Crystal record: SbNbCS (Imm2)

SbNbCS was built from TaNbCS (Imm2; itself made from TaP by substitution) by replacing Ta by Sb.

Quantum ESPRESSO relaxed the cell in PBEsol, with GBRV 1.5 ultrasoft PBEsol pseudopotentials, cutoffs of 50 Ry for the orbitals and 400 Ry for the density, and Gaussian smearing of 0.1 eV. A copy was also relaxed with the machine-learned potential SevenNet-0.

Computing times, on virtual CPUs of a shared server
Method | k-points | One run
PBEsol (Quantum ESPRESSO) | 13×13×13 | 2 min on 8 CPUs
SevenNet-0 | n/a | under 1 s on 1 CPU
One run is the wall time to compute the 4-atom cell from scratch, at fixed geometry with those k-points, plus any analysis of its bands, orbitals and charges, which differs between methods.

The cell's proportions changed by 31% as it relaxed. The density of states is a broadened average over interpolated bands, and can be 20% or more from the value at the Fermi level itself. The formation energy's elemental references include diamond-cubic C and the S8 molecule.

Property | PBEsol | SevenNet-0
Formation energy (eV/atom) | −0.051 | −0.057
Volume per atom (Å³) | 16.63 | 18.92
Bulk modulus (GPa) | n/a | 58
Density of states within 0.4 eV of E_F (states/eV per atom) | 0.34 | n/a

It has no band gap in PBEsol, and the states at the Fermi level are mainly Nb d and S p.

At 0 K, SevenNet-0 finds it unstable, with imaginary vibration in a supercell of 64 atoms (down to 59i cm⁻¹).

Orthorhombic, Imm2 (No. 44), with a = 3.070 Å, b = 3.089 Å, c = 14.027 Å
C 2b (0, 1/2, 0.0700)
S 2a (0, 0, 0.8844)
Nb 2b (1/2, 0, 0.0154)
Sb 2a (0, 0, 0.1983)